Tetragonal Ta4NBr from first principles

The starting structure is that of Ta2Se (P4/nmm), with Se replaced by equal parts of N and Br in one ordered arrangement.

Method
We optimised the atoms and lattice with plane-wave PBE in Quantum ESPRESSO, keeping the symmetry. For comparison we relaxed it with the machine-learned potential MACE-MPA-0.

Computing times, on virtual CPUs of a shared server
Method | k-points | One run
PBE (Quantum ESPRESSO) | 11×11×4 | 2 min on 4 CPUs
SCAN (VASP) | 11×11×4 | not given
MACE-MPA-0 | n/a | under 1 s on 1 CPU
One run is the wall time to compute the 6-atom cell from scratch, at fixed geometry with those k-points, plus any analysis of its bands, orbitals and charges, which differs between methods.

A machine-learned potential finds that this structure, once disturbed, distorts and gains at least 57 meV per atom. The density of states is a broadened average over interpolated bands, and can be 20% or more from the value at the Fermi level itself. The formation energy's elemental references include the Br2 molecule. A review of the runs doubts the density of states, as the k-mesh, or the interpolation on it, may be too coarse.

Structure
The crystal is tetragonal (P4mm). Its primitive cell in POSCAR format:
Ta4NBr
1.0
3.1876 0 0
0 3.1876 0
0 0 10.0852
N Br Ta
1 1 4
Direct
0 0 0.6833
0.5 0.5 0.4277
0.5 0.5 0.704
0 0 0.2245
0 0 0.8998
0.5 0.5 0.0608

Properties
Property | PBE | MACE-MPA-0
Formation energy (eV/atom) | −0.289 | −0.316
Volume per atom (Å³) | 17.08 | 16.77
Bulk modulus (GPa) | n/a | 81
Density of states at E_F (states/eV per atom) | 0.58 | n/a

It has no band gap in PBE, and the states at the Fermi level are mainly Ta d.

Stability
At 0 K, MACE-MPA-0 finds no imaginary vibration in a supercell of 24 atoms.